Relaxed structures: GeSi3C4

A uniaxial stress strained GeSi3C4 along [0001]. Positive strain is tensile. The atoms and the rest of the lattice relaxed, so that the only stress is the imposed one.

GeSi3C4 (P3m1), -1.5% uniaxial strain along [0001], relaxed in PBEsol (Quantum ESPRESSO):
{"group": "P3m1", "cell": {"a": 3.12, "c": 10.045}, "sites": [["C", "1a", 0, 0, 0.002], ["C", "1a", 0, 0, 0.493], ["C", "1b", "1/3", "2/3", 0.757], ["C", "1c", "2/3", "1/3", 0.2492], ["Ge", "1b", "1/3", "2/3", 0.561], ["Si", "1a", 0, 0, 0.3081], ["Si", "1a", 0, 0, 0.8155], ["Si", "1c", "2/3", "1/3", 0.0622]]}

GeSi3C4 (P3m1), -0.75% uniaxial strain along [0001], relaxed in PBEsol (Quantum ESPRESSO):
{"group": "P3m1", "cell": {"a": 3.117, "c": 10.121}, "sites": [["C", "1a", 0, 0, 0.0017], ["C", "1a", 0, 0, 0.4928], ["C", "1b", "1/3", "2/3", 0.7568], ["C", "1c", "2/3", "1/3", 0.2489], ["Ge", "1b", "1/3", "2/3", 0.5612], ["Si", "1a", 0, 0, 0.3084], ["Si", "1a", 0, 0, 0.8158], ["Si", "1c", "2/3", "1/3", 0.0624]]}

GeSi3C4 (P3m1), +0.75% uniaxial strain along [0001], relaxed in PBEsol (Quantum ESPRESSO):
{"group": "P3m1", "cell": {"a": 3.112, "c": 10.274}, "sites": [["C", "1a", 0, 0, 0.0013], ["C", "1a", 0, 0, 0.4923], ["C", "1b", "1/3", "2/3", 0.7564], ["C", "1c", "2/3", "1/3", 0.2484], ["Ge", "1b", "1/3", "2/3", 0.5616], ["Si", "1a", 0, 0, 0.3089], ["Si", "1a", 0, 0, 0.8163], ["Si", "1c", "2/3", "1/3", 0.0628]]}

GeSi3C4 (P3m1), +1.5% uniaxial strain along [0001], relaxed in PBEsol (Quantum ESPRESSO):
{"group": "P3m1", "cell": {"a": 3.11, "c": 10.351}, "sites": [["C", "1a", 0, 0, 0.0011], ["C", "1a", 0, 0, 0.492], ["C", "1b", "1/3", "2/3", 0.7563], ["C", "1c", "2/3", "1/3", 0.2482], ["Ge", "1b", "1/3", "2/3", 0.5618], ["Si", "1a", 0, 0, 0.3091], ["Si", "1a", 0, 0, 0.8165], ["Si", "1c", "2/3", "1/3", 0.063]]}

GeSi3C4 (P3m1), +1.5% uniaxial strain along [0001], other dimensions held, relaxed in PBEsol (Quantum ESPRESSO):
{"group": "P3m1", "cell": {"a": 3.114, "c": 10.351}, "sites": [["C", "1a", 0, 0, 0.0012], ["C", "1a", 0, 0, 0.4921], ["C", "1b", "1/3", "2/3", 0.7564], ["C", "1c", "2/3", "1/3", 0.2482], ["Ge", "1b", "1/3", "2/3", 0.5617], ["Si", "1a", 0, 0, 0.3091], ["Si", "1a", 0, 0, 0.8165], ["Si", "1c", "2/3", "1/3", 0.0629]]}
